Trigonal Ba3Sr2V4O15 from first principles

The starting structure is that of Ba5Ta4O15 (P-3m1), with Ta replaced by V, and the Ba on one of its sites replaced by Sr.

Method
VASP relaxed the atoms and the lattice in PBE+U, with PBE PAW potentials (O, V_pv, Sr_sv, Ba_sv_GW), a 520 eV cutoff, Gaussian smearing of 0.05 eV, U = 3.25 eV on V d and 5×5×2 k-points along the computed cell's own vectors. r2SCAN was run once at that geometry, with no U, from the same starting spins. The spins are collinear and spin–orbit coupling is left out, so no moment has an orbital part. An atom's moment is the part within a sphere round it, so the atoms' moments needn't add up to the cell's.

Computing times, on virtual CPUs of a shared Intel Xeon server
Method | k-points | Work | Runs | Total CPU time
PBE+U (VASP) | 5×5×2 | 1 cell of 24 atoms, relaxed | 4 | 1.7 h
r2SCAN (VASP) | 5×5×2 | 1 cell of 24 atoms, fixed geometry | 1 | 63 min
A total includes any relaxation, mostly from another method's geometry, and further runs for band edges, spin states, other properties or references, whose cells and meshes can differ.

A machine-learned potential finds that the relaxed structure, once disturbed, distorts and gains about 44 meV per atom or more. The PBE+U formation energy is against the pure elements, each relaxed by the same method but with no U on V. It includes the fitted corrections of Wang et al. (2021) that the Materials Project uses: −0.687 eV for each O and −1.700 eV for each V. In a test on known compounds, such values lay typically 0.05 eV per atom from measured enthalpies, and over 0.18 in one case of ten. It doesn't show whether the crystal is stable against other compounds.

Structure
The crystal is trigonal (P-3m1). Its 24-atom cell in extended XYZ format, in Å:
24
Lattice="5.5969 0 0 -2.7984 4.847 0 0 0 11.5792" pbc="T T T"
O 1.35 0.779 4.399
O 2.798 3.174 9.377
O 4.247 0.779 4.399
O 4.148 0.836 9.377
O 0 1.559 7.181
O 1.399 2.424 0
O -1.399 2.424 0
O 2.798 3.288 4.399
O 2.798 0 0
O 1.35 4.011 2.202
O 1.449 0.836 9.377
O -1.35 4.011 2.202
O 0 1.673 2.202
O -1.448 4.068 7.181
O 1.448 4.068 7.181
V 2.798 1.616 10.355
V 0 3.231 1.224
V 0 0 7.948
V 0 0 3.631
Sr 0 3.231 9.308
Sr 2.798 1.616 2.271
Ba 0 0 0
Ba 2.798 1.616 6.77
Ba 0 3.231 4.81

Spin moments in μB, in the same order of atoms:
PBE+U: 0.00 0.00 0.00 0.00 0.00 0.00 0.00 0.00 0.00 0.00 0.00 0.00 0.00 0.00 0.00 0.00 0.00 0.00 0.00 0.00 0.00 0.00 0.00 0.00
r2SCAN: 0.00 0.00 0.00 0.00 0.00 0.00 0.00 0.00 0.00 0.00 0.00 0.00 0.00 0.00 0.00 0.00 0.00 0.00 0.00 0.00 0.00 0.00 0.00 0.00

Results
Net spin moment of the 24-atom cell: PBE+U gives 0.00 μB, r2SCAN gives 0.00 μB
Formation energy: PBE+U gives −2.870 eV/atom
Volume: PBE+U gives 13.09 Å³ per atom

In PBE+U the state given has no atom with a moment of 0.1 μB or more, and a gap at the computed k-points. Its spins started with sizes of 3 μB on V. The crystal was first relaxed from a start with parallel spins, and two other patterns of signs were then tried at that geometry. Both ended with much the same moments as the first. An order that wasn't tried may lie lower. The relaxation kept the symmetry of the atoms and their starting spins. Any distortions of under 0.02 Å were then averaged out.